Relaxed structures: YGaAlN3

The amount of Sn in YGaAlN3 was varied, by putting it in place of one Ga atom in cells of 36 and 24 atoms. In each cell the atoms and the lattice relaxed.

Sn substituting for Ga in YGaAlN3 (Cc), 16.7% Sn, relaxed in PBEsol (VASP):
36
Lattice="0.0124 -5.8242 -5.1629 -5.158 2.9192 -5.1589 5.1572 2.9044 -5.1663" pbc="T T T"
N 0.11 1.744 -12.475
N -1.982 -0.946 -12.177
N 1.985 -0.797 -12.165
Al 1.79 -0.927 -10.303
Ga -1.771 -0.985 -10.23
N 0.063 -1.711 -9.965
Y 0.032 1.82 -10.039
N 0.039 4.127 -9.94
N 3.198 -2.05 -9.717
N -1.99 0.862 -9.667
N -3.188 -2.111 -9.567
N 1.984 0.784 -9.562
Al -3.345 -1.969 -7.696
Sn 3.376 -1.943 -7.67
Ga -1.806 0.971 -7.702
Al 1.778 0.972 -7.698
Y -0.05 -1.789 -7.554
Y 0.033 3.989 -7.508
N 0.06 -4.117 -7.401
N 0.033 1.704 -7.406
N 3.166 2.049 -7.057
N -2.001 -0.841 -7.05
N 1.878 -0.758 -6.958
N -3.201 2.107 -6.991
Ga -1.794 -0.96 -5.108
Al 1.762 -0.94 -5.077
Ga 3.375 1.911 -5.133
Al -3.373 1.968 -5.107
Y 0.058 -4.002 -5.036
Y -0.003 1.789 -4.94
N 0.034 -1.707 -4.782
N -2.002 0.857 -4.469
N 1.969 0.801 -4.411
Al 1.772 0.908 -2.549
Ga -1.798 0.966 -2.538
Y 0.007 -1.784 -2.372

Sn substituting for Ga in YGaAlN3 (Cc), 25% Sn, relaxed in PBEsol (VASP):
24
Lattice="0.0124 -5.8405 0.0007 -5.1891 2.931 0.0069 0.0152 0.0013 -10.3399" pbc="T T T"
Al -3.371 -3.834 -10.325
Ga -1.779 -0.979 -10.323
Y -5.128 -1.105 -10.228
N -5.124 1.239 -9.989
N -1.982 0.88 -9.717
N -3.181 -2.105 -9.577
Al -3.397 -1.981 -7.713
Sn -1.783 0.97 -7.665
Y -0.005 -1.84 -7.585
N -5.065 -1.168 -7.3
N -3.293 -3.697 -6.962
N -1.99 -0.96 -7.019
Al -3.41 -3.851 -5.065
Ga -1.776 -0.987 -5.056
Y -5.149 -1.068 -4.833
N -5.146 1.24 -4.74
N -2.006 0.869 -4.52
N -3.189 -2.114 -4.406
Ga -1.816 0.972 -2.558
Al -3.368 -1.972 -2.543
Y 0.002 -1.779 -2.338
N -5.132 -1.21 -2.265
N -2.015 -0.844 -1.901
N -3.181 -3.708 -1.845
